Relaxed structures: Fe4ZnGa

Films of Fe4ZnGa with (110) faces were cut to different thicknesses. Each has the bulk's composition, and bare surfaces. Indices refer to the conventional cell of the ordered crystal (C2/m). On the hexagonal axes of the simpler crystal in which Zn and Ga aren't told apart, (110) is of the type {10-10}. The in-plane lattice was held at the bulk's, and all atoms relaxed.

The (110) surface of Fe4ZnGa (C2/m), 3.5 Å film, spin-polarized, relaxed in r2SCAN:
6
Lattice="4.8068 -0.0083 0 -2.1492 4.2956 0 0 0 15.3302" pbc="T T F"
Fe 0.526 0.852 6.578
Fe 1.855 2.996 6.578
Zn 3.066 1.068 7.665
Ga -0.412 3.22 7.665
Fe 0.799 1.292 8.752
Fe 2.129 3.435 8.752

The (110) surface of Fe4ZnGa (C2/m), 3.5 Å film, spin-polarized, relaxed in PBEsol:
6
Lattice="4.7399 0 0 -2.1119 4.245 0 0 0 15.3302" pbc="T T F"
Fe 0.546 0.867 6.607
Fe 1.845 2.999 6.607
Zn 3.025 1.061 7.665
Ga -0.4 3.184 7.665
Fe 0.765 1.256 8.723
Fe 2.094 3.368 8.723

The (110) surface of Fe4ZnGa (C2/m), 7.0 Å film, spin-polarized, relaxed in r2SCAN:
12
Lattice="4.8068 -0.0083 0 -2.1492 4.2956 0 0 0 18.8211" pbc="T T F"
Zn 2.603 0.31 6.554
Ga -0.875 2.469 6.568
Fe 0.111 0.175 7.586
Fe 1.44 2.322 7.589
Fe 3.49 1.753 8.909
Fe 0.018 3.906 8.891
Fe 0.902 1.459 9.912
Fe 2.225 3.601 9.93
Fe 2.952 0.89 11.232
Fe -0.526 3.045 11.236
Ga 0.46 0.751 12.253
Zn 1.789 2.901 12.267

The (110) surface of Fe4ZnGa (C2/m), 7.0 Å film, spin-polarized, relaxed in PBEsol:
12
Lattice="4.7399 0 0 -2.1119 4.245 0 0 0 18.8211" pbc="T T F"
Zn 2.534 0.274 6.573
Ga -0.893 2.404 6.62
Fe 0.073 0.132 7.673
Fe 1.394 2.256 7.666
Fe 3.443 1.742 8.906
Fe 0.024 3.869 8.883
Fe 0.893 1.442 9.915
Fe 2.201 3.56 9.938
Fe -0.476 3.052 11.148
Fe 2.942 0.929 11.155
Ga 0.49 0.78 12.201
Zn 1.802 2.91 12.248

The (110) surface of Fe4ZnGa (C2/m), 10.5 Å film, spin-polarized, relaxed in r2SCAN:
18
Lattice="4.8068 -0.0083 0 -2.1492 4.2956 0 0 0 22.3121" pbc="T T F"
Fe 0.495 0.803 6.567
Fe 1.821 2.949 6.586
Zn 2.972 0.917 7.51
Ga -0.512 3.07 7.509
Fe 0.867 1.409 8.812
Fe 2.198 3.549 8.823
Fe 3.535 1.825 9.96
Fe 0.054 3.979 9.958
Ga 4.804 -0.008 11.156
Zn 1.326 2.144 11.156
Fe 2.597 0.309 12.354
Fe -0.884 2.462 12.352
Fe 0.454 0.739 13.489
Fe 1.785 2.879 13.5
Ga 3.163 1.218 14.803
Zn -0.321 3.371 14.802
Fe 0.83 1.339 15.727
Fe 2.157 3.485 15.745

The (110) surface of Fe4ZnGa (C2/m), 10.5 Å film, spin-polarized, relaxed in PBEsol:
18
Lattice="4.7399 0 0 -2.1119 4.245 0 0 0 22.3121" pbc="T T F"
Fe 0.48 0.776 6.692
Fe 1.792 2.899 6.702
Ga -0.518 2.998 7.533
Zn 2.912 0.874 7.565
Fe 0.864 1.408 8.863
Fe 2.185 3.524 8.873
Fe 3.491 1.811 9.981
Fe 0.061 3.935 9.98
Ga 4.737 0 11.156
Zn 1.311 2.123 11.156
Fe 2.561 0.311 12.332
Fe -0.869 2.435 12.331
Fe 0.436 0.722 13.439
Fe 1.758 2.837 13.449
Zn -0.29 3.371 14.747
Ga 3.14 1.248 14.779
Fe 0.83 1.347 15.61
Fe 2.142 3.47 15.62

The (110) surface of Fe4ZnGa (C2/m), 14.0 Å film, spin-polarized, relaxed in r2SCAN:
24
Lattice="4.8068 -0.0083 0 -2.1492 4.2956 0 0 0 25.8031" pbc="T T F"
Fe 0.477 0.78 6.564
Fe 1.805 2.923 6.595
Zn 2.942 0.867 7.472
Ga -0.544 3.023 7.469
Fe 0.868 1.412 8.806
Fe 2.198 3.553 8.825
Fe 3.511 1.786 9.909
Fe 0.028 3.942 9.91
Ga 0.018 0.037 11.178
Zn 1.347 2.18 11.167
Fe 2.564 0.262 12.284
Fe -0.913 2.416 12.282
Fe 0.496 0.806 13.519
Fe 1.824 2.948 13.521
Ga 3.042 1.032 14.625
Zn -0.436 3.184 14.636
Fe 0.883 1.422 15.893
Fe 2.206 3.57 15.894
Fe 3.519 1.802 16.978
Fe 0.043 3.952 16.997
Zn 0.118 0.201 18.332
Ga 1.455 2.341 18.334
Fe 2.583 0.289 19.239
Fe -0.894 2.441 19.208

The (110) surface of Fe4ZnGa (C2/m), 14.0 Å film, spin-polarized, relaxed in PBEsol:
24
Lattice="4.7399 0 0 -2.1119 4.245 0 0 0 25.8031" pbc="T T F"
Fe 0.437 0.706 6.751
Fe 1.751 2.832 6.758
Zn 2.846 0.771 7.545
Ga -0.581 2.893 7.518
Fe 0.862 1.405 8.911
Fe 2.183 3.52 8.917
Fe 3.444 1.736 9.946
Fe 0.015 3.861 9.944
Ga 0.03 0.052 11.215
Zn 1.343 2.175 11.217
Fe 2.523 0.248 12.277
Fe -0.908 2.372 12.275
Fe 0.497 0.814 13.526
Fe 1.815 2.935 13.528
Ga 2.99 1.01 14.588
Zn -0.436 3.132 14.586
Fe 0.893 1.446 15.859
Fe 2.203 3.571 15.857
Fe 3.465 1.787 16.886
Fe 0.045 3.902 16.893
Zn 0.173 0.291 18.258
Ga 1.488 2.414 18.285
Fe -0.844 2.475 19.045
Fe 2.582 0.356 19.052
